Relaxed structures: Sc6Ru5Co

Films of Sc6Ru5Co with (001) faces were cut to different thicknesses. Each has the bulk's composition, and bare surfaces. Indices refer to the conventional cell of the ordered crystal (Immm). On the cubic axes of the simpler crystal in which Co and Ru aren't told apart, (001) is of the type {110}. The in-plane lattice was held at the bulk's, and all atoms relaxed.

The (001) surface of Sc6Ru5Co (Immm), 6.7 Å film, relaxed in r2SCAN:
12
Lattice="4.4969 0 0 0 6.3692 0 0 0 17.4469" pbc="T T F"
Ru 2.248 0 6.541
Sc 0 1.592 6.498
Sc 0 4.778 6.498
Ru 2.248 3.185 6.578
Ru 0 0 8.723
Sc 2.248 1.602 8.723
Co 0 3.185 8.723
Sc 2.248 4.767 8.723
Ru 2.248 0 10.906
Sc 0 1.592 10.949
Ru 2.248 3.185 10.869
Sc 0 4.778 10.949

The (001) surface of Sc6Ru5Co (Immm), 6.7 Å film, relaxed in PBEsol:
12
Lattice="4.4596 0 0 0 6.3112 0 0 0 17.4469" pbc="T T F"
Sc 0 1.579 6.502
Sc 0 4.732 6.502
Ru 2.23 0 6.578
Ru 2.23 3.156 6.604
Ru 0 0 8.723
Sc 2.23 1.59 8.723
Co 0 3.156 8.723
Sc 2.23 4.721 8.723
Ru 2.23 3.156 10.843
Ru 2.23 0 10.869
Sc 0 1.579 10.945
Sc 0 4.732 10.945

The (001) surface of Sc6Ru5Co (Immm), 13.4 Å film, relaxed in r2SCAN:
24
Lattice="4.4969 0 0 0 6.3692 0 0 0 24.1261" pbc="T T F"
Ru 2.248 0 6.483
Sc 0 1.584 6.489
Ru 2.248 3.185 6.545
Sc 0 4.785 6.489
Ru 0 0 8.664
Sc 2.248 1.597 8.703
Co 0 3.185 8.653
Sc 2.248 4.772 8.703
Ru 2.248 0 10.93
Sc 0 1.594 10.944
Ru 2.248 3.185 10.92
Sc 0 4.775 10.944
Ru 0 0 13.206
Sc 2.248 1.59 13.182
Ru 0 3.185 13.196
Sc 2.248 4.779 13.182
Sc 0 1.587 15.423
Sc 0 4.782 15.423
Co 2.248 0 15.473
Ru 2.248 3.185 15.462
Ru 0 0 17.581
Sc 2.248 1.601 17.637
Ru 0 3.185 17.643
Sc 2.248 4.769 17.637

The (001) surface of Sc6Ru5Co (Immm), 13.4 Å film, relaxed in PBEsol:
24
Lattice="4.4596 0 0 0 6.3112 0 0 0 24.1261" pbc="T T F"
Sc 0 1.575 6.521
Sc 0 4.737 6.521
Ru 2.23 0 6.552
Ru 2.23 3.156 6.598
Ru 0 0 8.689
Sc 2.23 1.586 8.734
Co 0 3.156 8.668
Sc 2.23 4.726 8.734
Ru 2.23 0 10.939
Ru 2.23 3.156 10.937
Sc 0 1.581 10.95
Sc 0 4.73 10.95
Ru 0 0 13.189
Sc 2.23 1.575 13.176
Ru 0 3.156 13.187
Sc 2.23 4.737 13.176
Sc 0 1.57 15.392
Ru 2.23 3.156 15.437
Sc 0 4.741 15.392
Co 2.23 0 15.458
Ru 0 0 17.528
Sc 2.23 1.581 17.605
Ru 0 3.156 17.574
Sc 2.23 4.73 17.605

The (001) surface of Sc6Ru5Co (Immm), 20.0 Å film, relaxed in r2SCAN:
36
Lattice="4.4969 0 0 0 6.3692 0 0 0 30.8053" pbc="T T F"
Ru 2.248 0 6.464
Sc 0 1.584 6.458
Ru 2.248 3.185 6.527
Sc 0 4.785 6.458
Ru 0 0 8.633
Co 0 3.185 8.624
Sc 2.248 1.597 8.678
Sc 2.248 4.772 8.678
Ru 2.248 0 10.901
Sc 0 1.592 10.92
Ru 2.248 3.185 10.89
Sc 0 4.777 10.92
Ru 0 0 13.185
Sc 2.248 1.589 13.167
Ru 0 3.185 13.158
Sc 2.248 4.78 13.167
Co 2.248 0 15.403
Sc 0 1.587 15.403
Ru 2.248 3.185 15.403
Sc 0 4.782 15.403
Ru 0 0 17.62
Sc 2.248 1.589 17.639
Ru 0 3.185 17.647
Sc 2.248 4.78 17.639
Ru 2.248 0 19.905
Sc 0 1.592 19.885
Ru 2.248 3.185 19.916
Sc 0 4.777 19.885
Sc 2.248 1.597 22.127
Sc 2.248 4.772 22.127
Ru 0 0 22.172
Co 0 3.185 22.181
Ru 2.248 0 24.341
Sc 0 1.584 24.347
Ru 2.248 3.185 24.278
Sc 0 4.785 24.347

The (001) surface of Sc6Ru5Co (Immm), 20.0 Å film, relaxed in PBEsol:
36
Lattice="4.4596 0 0 0 6.3112 0 0 0 30.8053" pbc="T T F"
Sc 0 1.574 6.517
Sc 0 4.737 6.517
Ru 2.23 0 6.559
Ru 2.23 3.156 6.606
Ru 0 0 8.685
Sc 2.23 1.586 8.735
Co 0 3.156 8.665
Sc 2.23 4.726 8.735
Ru 2.23 0 10.936
Ru 2.23 3.156 10.934
Sc 0 1.579 10.953
Sc 0 4.732 10.953
Ru 0 0 13.197
Sc 2.23 1.574 13.188
Ru 0 3.156 13.18
Sc 2.23 4.738 13.188
Co 2.23 0 15.403
Sc 0 1.57 15.403
Ru 2.23 3.156 15.403
Sc 0 4.741 15.403
Ru 0 0 17.609
Sc 2.23 1.574 17.617
Ru 0 3.156 17.625
Sc 2.23 4.738 17.617
Ru 2.23 0 19.869
Sc 0 1.579 19.852
Ru 2.23 3.156 19.871
Sc 0 4.732 19.852
Ru 0 0 22.121
Sc 2.23 1.586 22.07
Co 0 3.156 22.141
Sc 2.23 4.726 22.07
Ru 2.23 0 24.246
Ru 2.23 3.156 24.199
Sc 0 1.574 24.288
Sc 0 4.737 24.288
